Trigonal RbCdYCl6 from first principles

RbCdYCl6 was built from RbCdInBr6 (P312) by replacing In by Y, then replacing Br by Cl.

The geometry is from HSE06 (our DFT code, 420 eV cutoff) under symmetry constraints. Values from r2SCAN (our DFT code), the machine-learned potential PET-MAD-S 1.6 and r2SCAN-L (VASP) follow a separate relaxation.

Computing times, on virtual CPUs of a shared AMD EPYC server
Method | k-points | One run
HSE06 (our DFT code) | 4×4×3 | 59 s on 2 CPUs
r2SCAN (our DFT code) | 4×4×3 | 35 s on 1 CPU
r2SCAN-L (VASP) | 4×4×3 | not given
LAK (VASP) | 4×4×3 | not given
r2SCAN0 (our DFT code) | 3×3×2 | 91 s on 1 CPU
HSE06+BSE (VASP) | 4×4×4 | not given
PET-MAD-S 1.6 | n/a | 1.3 s on 1 CPU
One run is the wall time to compute the 9-atom cell from scratch, at fixed geometry with those k-points, plus any analysis of its bands, orbitals and charges, which differs between methods. Semilocal runs correct the energies, forces and stresses of r2SCAN0 (our DFT code) for a coarse k-mesh, and a single run's time leaves them out. The time of a method with +BSE in its name includes its semilocal bands and screening, but not the run whose gap it borrows.

r2SCAN-L is an orbital-free form of r2SCAN, which takes the density's Laplacian in place of the kinetic energy density. r2SCAN-L typically makes a semiconductor's gap 0.8 eV too narrow.

The crystal is trigonal, P312 (No. 149), with a = 6.921 Å, c = 7.282 Å. Its sites are Cl 6l (0.6258, 0.0005, 0.293); Rb 1a (0, 0, 0); Cd 1d (1/3, 2/3, 1/2); Y 1f (2/3, 1/3, 1/2). Rb has 6 Cl at 3.36 Å; Y has 6 Cl at 2.65 Å; Cd has 6 Cl at 2.65 Å.

Property | Method and value
Band gap (eV) | HSE06 gives 5.58, r2SCAN gives 4.84, r2SCAN-L gives 4.51
Formation energy (eV/atom) | HSE06 gives −2.039, r2SCAN gives −2.164, PET-MAD-S 1.6 gives −2.178
Volume per atom (Å³) | HSE06 gives 33.56, r2SCAN gives 32.88, PET-MAD-S 1.6 gives 33.00, r2SCAN-L gives 31.73
Bulk modulus (GPa) | PET-MAD-S 1.6 gives 15
Harmonic-mean electron mass (m_e) | r2SCAN gives 0.774, r2SCAN-L gives 0.773
Shear modulus (GPa) | PET-MAD-S 1.6 gives 6
Debye temperature from elasticity (K) | PET-MAD-S 1.6 gives 154

In HSE06 the gap is nearly direct. Excitons were added by the Bethe-Salpeter equation (HSE06+BSE, in VASP), on PBEsol bands moved rigidly to the gap of HSE06. In tests, such excitons' binding energies lay up to 35% above those of published calculations. The ions are held still. In a polar crystal their screening weakens the real binding, at times severalfold if it is well under 1 eV. The equation's k-mesh and limited bands can put its refractive index 5% off, or 10% near the absorption edge. HSE06's gap is often 1 to 3 eV too narrow in a wide-gap crystal, and about 1 eV in a thin film, which puts the excitons too low by as much, and an index up to 15% too high. In HSE06+BSE, the lowest direct exciton's binding energy is 1.34 eV, the lowest bright exciton's energy is 4.25 eV and the mean refractive index at 589 nm is 1.79. The binding energy counts from the smallest direct gap, and that exciton is bright.

At 0 K, HSE06 finds no imaginary vibration at the zone centre.